Relaxed structures: HfSn3S2Se6

In HfSn3S2Se6, one S atom in 4 (next to 1 Hf and 2 Sn) was replaced by As or I. All runs used one cell of 24 atoms, in which the atoms and the lattice relaxed.

HfSn3S2Se6 (Pm), relaxed in r2SCAN+rVV10:
{"group": "Pm", "cell": {"a": 6.552, "b": 3.767, "c": 12.384, "beta": 90.36}, "sites": [["Hf", "1a", 0.9904, 0, 0.0095], ["S", "1a", 0.6613, 0, 0.1146], ["S", "1b", 0.17, 0.5, 0.6183], ["Se", "1a", 0.3222, 0, 0.8736], ["Se", "1a", 0.3351, 0, 0.3744], ["Se", "1a", 0.6712, 0, 0.631], ["Se", "1b", 0.1672, 0.5, 0.1301], ["Se", "1b", 0.8328, 0.5, 0.3738], ["Se", "1b", 0.8448, 0.5, 0.8752], ["Sn", "1a", 0.004, 0, 0.5019], ["Sn", "1b", 0.5005, 0.5, 0.5028], ["Sn", "1b", 0.5005, 0.5, 0.9947]]}

As substituting for S (next to 1 Hf and 2 Sn) in HfSn3S2Se6 (Pm), 1 in 4, relaxed in r2SCAN+D3(BJ):
24
Lattice="0 -7.5347 0 -6.543 -3.7674 0.0607 0.0986 -3.7674 -12.4318" pbc="T T T"
Hf 0.058 -7.535 -12.369
Se -2.038 -11.302 -10.855
Se -2.183 -7.535 -10.904
Se -5.467 -13.184 -10.75
Se -5.467 -9.42 -10.75
Se -4.295 -11.302 -7.787
Se -4.302 -7.535 -7.78
S -1.036 -9.423 -7.664
S -1.036 -5.647 -7.664
Sn -6.482 -11.302 -6.19
Sn -3.185 -9.418 -6.202
Sn -6.484 -7.535 -6.171
Sn -3.185 -5.651 -6.202
Se -5.364 -9.424 -4.599
Se -2.085 -7.535 -4.628
Se -5.364 -5.646 -4.599
Se -2.098 -3.767 -4.622
As -4.392 -7.535 -1.684
Se -0.969 -5.631 -1.589
Se -0.969 -1.904 -1.589
S -4.417 -3.767 -1.392
Sn -3.362 -9.363 -0.002
Sn -3.362 -5.707 -0.002
Hf -6.489 -3.767 0.03

As substituting for S (next to 1 Hf and 2 Sn) in HfSn3S2Se6 (Pm), 1 in 4, relaxed in rVV10 (doubtful: it relaxed to a cell whose proportions differ from the given one's by over 8%):
24
Lattice="0 -7.7537 0 -6.8344 -3.8768 0.0619 0.1117 -3.8768 -11.738" pbc="T T T"
Hf -0.05 -7.754 -11.652
Se -5.671 -13.524 -10.154
Se -2.08 -11.631 -10.204
Se -5.671 -9.737 -10.154
Se -2.3 -7.754 -10.225
Se -4.503 -11.631 -7.407
Se -4.505 -7.754 -7.425
S -1.059 -9.692 -7.286
S -1.059 -5.815 -7.286
Sn -3.313 -9.69 -5.835
Sn -6.768 -7.754 -5.77
Sn 0.046 -7.754 -5.827
Sn -3.313 -5.818 -5.835
Se -2.223 -7.754 -4.201
Se -2.204 -3.877 -4.232
Se -5.56 -9.66 -4.15
Se -5.56 -5.847 -4.15
As -4.737 -7.754 -1.7
Se -0.998 -5.806 -1.605
Se -0.998 -1.948 -1.605
S -4.682 -3.877 -1.425
Sn -3.414 -9.632 -0.149
Sn -3.414 -5.875 -0.149
Hf -6.75 -3.877 0.049

As substituting for S (next to 1 Hf and 2 Sn) in HfSn3S2Se6 (Pm), 1 in 4, relaxed in r2SCAN+rVV10:
24
Lattice="0 -7.5378 0 -6.5452 -3.7689 0.0603 0.0978 -3.7689 -12.4437" pbc="T T T"
Hf 0.057 -7.538 -12.383
Se -2.04 -11.307 -10.865
Se -2.185 -7.538 -10.915
Se -5.471 -13.189 -10.761
Se -5.471 -9.424 -10.761
Se -4.296 -11.307 -7.795
Se -4.303 -7.538 -7.788
S -1.036 -9.427 -7.672
S -1.036 -5.648 -7.672
Sn -6.484 -11.307 -6.198
Sn -3.185 -9.422 -6.207
Sn -6.485 -7.538 -6.177
Sn -3.185 -5.653 -6.207
Se -5.366 -9.428 -4.603
Se -2.085 -7.538 -4.631
Se -5.366 -5.648 -4.603
Se -2.098 -3.769 -4.625
As -4.395 -7.538 -1.686
Se -0.97 -5.634 -1.59
Se -0.97 -1.904 -1.59
S -4.42 -3.769 -1.394
Sn -3.364 -9.367 -0.002
Sn -3.364 -5.709 -0.002
Hf -6.492 -3.769 0.029

I substituting for S (next to 1 Hf and 2 Sn) in HfSn3S2Se6 (Pm), 1 in 4, relaxed in r2SCAN+D3(BJ):
24
Lattice="0 -7.576 0 -6.653 -3.788 -0.0293 -0.0512 -3.788 -12.589" pbc="T T T"
Hf -0.138 -7.576 -12.498
Sn -3.289 -9.415 -12.404
Sn -3.289 -5.737 -12.404
Se -5.633 -13.237 -11.059
Se -5.633 -9.491 -11.059
Se -2.102 -11.364 -10.967
Se -2.154 -7.576 -10.828
Se -4.473 -11.364 -7.988
Se -4.497 -7.576 -7.964
S -1.165 -9.483 -7.81
S -1.165 -5.669 -7.81
Sn -3.371 -9.473 -6.392
Sn -0.069 -7.576 -6.416
Sn -3.371 -5.679 -6.392
Sn -0.075 -3.788 -6.363
Se -5.613 -9.491 -4.839
Se -2.261 -7.576 -4.828
Se -5.613 -5.661 -4.839
Se -2.287 -3.788 -4.798
I -4.492 -7.576 -1.834
Se -1.098 -5.662 -1.523
Se -1.098 -1.914 -1.523
S -4.394 -3.788 -1.321
Hf -6.57 -3.788 -0.121

I substituting for S (next to 1 Hf and 2 Sn) in HfSn3S2Se6 (Pm), 1 in 4, relaxed in rVV10:
24
Lattice="0 -7.7382 0 -6.7994 -3.8691 -0.0399 -0.0732 -3.8691 -12.3929" pbc="T T T"
Hf -0.172 -7.738 -12.327
Sn -3.381 -9.628 -12.163
Sn -3.381 -5.848 -12.163
Se -5.82 -13.52 -10.857
Se -5.82 -9.695 -10.857
Se -2.101 -11.607 -10.717
Se -2.182 -7.738 -10.585
Se -4.57 -11.607 -7.955
Se -4.614 -7.738 -7.913
S -1.201 -9.697 -7.755
S -1.201 -5.779 -7.755
Sn -3.455 -9.677 -6.302
Sn -0.08 -7.738 -6.348
Sn -3.455 -5.8 -6.302
Sn -0.088 -3.869 -6.252
Se -5.754 -9.712 -4.713
Se -2.309 -7.738 -4.708
Se -5.754 -5.765 -4.713
Se -2.356 -3.869 -4.658
I -4.606 -7.738 -1.865
Se -1.121 -5.786 -1.559
Se -1.121 -1.952 -1.559
S -4.501 -3.869 -1.334
Hf -6.703 -3.869 -0.187

I substituting for S (next to 1 Hf and 2 Sn) in HfSn3S2Se6 (Pm), 1 in 4, relaxed in r2SCAN+rVV10:
24
Lattice="0 -7.5767 0 -6.6544 -3.7884 -0.0294 -0.0513 -3.7884 -12.5908" pbc="T T T"
Hf -0.139 -7.577 -12.501
Sn -3.291 -9.416 -12.405
Sn -3.291 -5.737 -12.405
Se -5.636 -13.238 -11.06
Se -5.636 -9.492 -11.06
Se -2.102 -11.365 -10.967
Se -2.155 -7.577 -10.827
Se -4.472 -11.365 -7.992
Se -4.497 -7.577 -7.967
S -1.165 -9.485 -7.813
S -1.165 -5.669 -7.813
Sn -3.371 -9.474 -6.392
Sn -0.068 -7.577 -6.418
Sn -3.371 -5.679 -6.392
Sn -0.074 -3.788 -6.363
Se -5.614 -9.492 -4.838
Se -2.26 -7.577 -4.827
Se -5.614 -5.661 -4.838
Se -2.287 -3.788 -4.796
I -4.493 -7.577 -1.834
Se -1.099 -5.662 -1.525
Se -1.099 -1.914 -1.525
S -4.395 -3.788 -1.324
Hf -6.572 -3.788 -0.121
